Relaxed structures: Si3N4

In Si3N4, one N atom in 24 (site 2 of 2) was replaced by C, O or S. All runs used one cell of 42 atoms, in which the atoms and the lattice relaxed.

Si3N4 (P63/m), relaxed in r2SCAN+D3(BJ) (VASP):
{"group": "P6_3/m", "cell": {"a": 7.586, "c": 2.899}, "sites": [["N", "2c", "1/3", "2/3", 0.25], ["N", "6h", 0.0309, 0.7007, 0.75], ["Si", "6h", 0.1751, 0.769, 0.25]]}

Si3N4 (P63/m), relaxed in PBE+D3(BJ) (CP2K):
{"group": "P6_3/m", "cell": {"a": 7.617, "c": 2.912}, "sites": [["N", "2c", "1/3", "2/3", 0.25], ["N", "6h", 0.0293, 0.6989, 0.75], ["Si", "6h", 0.1732, 0.7671, 0.25]]}

C substituting for N (site 2 of 2) in Si3N4 (P63/m), 1 in 24, spin-polarized, relaxed in PBE (our DFT code):
{"group": "P-6", "cell": {"a": 7.706, "c": 8.765}, "sites": [["C", "1a", 0, 0, 0], ["N", "1d", "1/3", "2/3", 0.5], ["N", "2g", 0, 0, 0.3295], ["N", "2h", "1/3", "2/3", 0.1671], ["N", "3j", 0.3751, 0.3693, 0], ["N", "3k", 0.3364, 0.0346, 0.5], ["N", "6l", 0.3414, 0.0377, 0.1684], ["N", "6l", 0.3655, 0.3643, 0.3338], ["Si", "3j", 0.2708, 0.1089, 0], ["Si", "3k", 0.0734, 0.564, 0.5], ["Si", "6l", 0.0734, 0.564, 0.1672], ["Si", "6l", 0.2615, 0.1038, 0.3331]]}

O substituting for N (site 2 of 2) in Si3N4 (P63/m), 1 in 24, relaxed in PBE (our DFT code):
{"group": "P-6", "cell": {"a": 7.634, "c": 8.892}, "sites": [["N", "1d", "1/3", "2/3", 0.5], ["N", "2g", 0, 0, 0.33], ["N", "2h", "1/3", "2/3", 0.166], ["N", "3j", 0.3656, 0.3641, 0], ["N", "3k", 0.3356, 0.0348, 0.5], ["N", "6l", 0.3349, 0.034, 0.1662], ["N", "6l", 0.3697, 0.366, 0.3333], ["O", "1a", 0, 0, 0], ["Si", "3j", 0.2727, 0.1068, 0], ["Si", "3k", 0.0719, 0.5637, 0.5], ["Si", "6l", 0.0727, 0.5651, 0.1674], ["Si", "6l", 0.2617, 0.1036, 0.3342]]}

S substituting for N (site 2 of 2) in Si3N4 (P63/m), 1 in 24, relaxed in PBE (our DFT code):
{"group": "P-6", "cell": {"a": 7.735, "c": 8.877}, "sites": [["N", "1d", "1/3", "2/3", 0.5], ["N", "2g", 0, 0, 0.3348], ["N", "2h", "1/3", "2/3", 0.1698], ["N", "3j", 0.0055, 0.6294, 0], ["N", "3k", 0.3404, 0.0373, 0.5], ["N", "6l", 0.0037, 0.6409, 0.3352], ["N", "6l", 0.3538, 0.0463, 0.1731], ["S", "1a", 0, 0, 0], ["Si", "3j", 0.3206, 0.1313, 0], ["Si", "3k", 0.074, 0.5655, 0.5], ["Si", "6l", 0.0757, 0.5679, 0.1711], ["Si", "6l", 0.2608, 0.1031, 0.3354]]}

S substituting for N (site 2 of 2) in Si3N4 (P63/m), 1 in 24, relaxed in r2SCAN+D3(BJ) (VASP):
{"group": "P-6", "cell": {"a": 7.664, "c": 8.761}, "sites": [["N", "1d", "1/3", "2/3", 0.5], ["N", "2g", 0, 0, 0.3353], ["N", "2h", "1/3", "2/3", 0.171], ["N", "3j", 0.0101, 0.6336, 0], ["N", "3k", 0.3402, 0.0364, 0.5], ["N", "6l", 0.0033, 0.6412, 0.3351], ["N", "6l", 0.3525, 0.0441, 0.173], ["S", "1a", 0, 0, 0], ["Si", "3j", 0.3236, 0.1341, 0], ["Si", "3k", 0.0739, 0.5659, 0.5], ["Si", "6l", 0.0765, 0.5686, 0.171], ["Si", "6l", 0.2604, 0.1025, 0.3351]]}

S substituting for N (site 2 of 2) in Si3N4 (P63/m), 1 in 24, relaxed in PBE+D3(BJ) (CP2K):
{"group": "P-6", "cell": {"a": 7.675, "c": 8.865}, "sites": [["N", "1d", "1/3", "2/3", 0.5], ["N", "2g", 0, 0, 0.3342], ["N", "2h", "1/3", "2/3", 0.1686], ["N", "3j", 0.0023, 0.6287, 0], ["N", "3k", 0.3413, 0.0369, 0.5], ["N", "6l", 0.0055, 0.6438, 0.3352], ["N", "6l", 0.3546, 0.0461, 0.1728], ["S", "1a", 0, 0, 0], ["Si", "3j", 0.317, 0.1268, 0], ["Si", "3k", 0.0739, 0.5675, 0.5], ["Si", "6l", 0.0754, 0.57, 0.1712], ["Si", "6l", 0.2613, 0.1017, 0.3356]]}
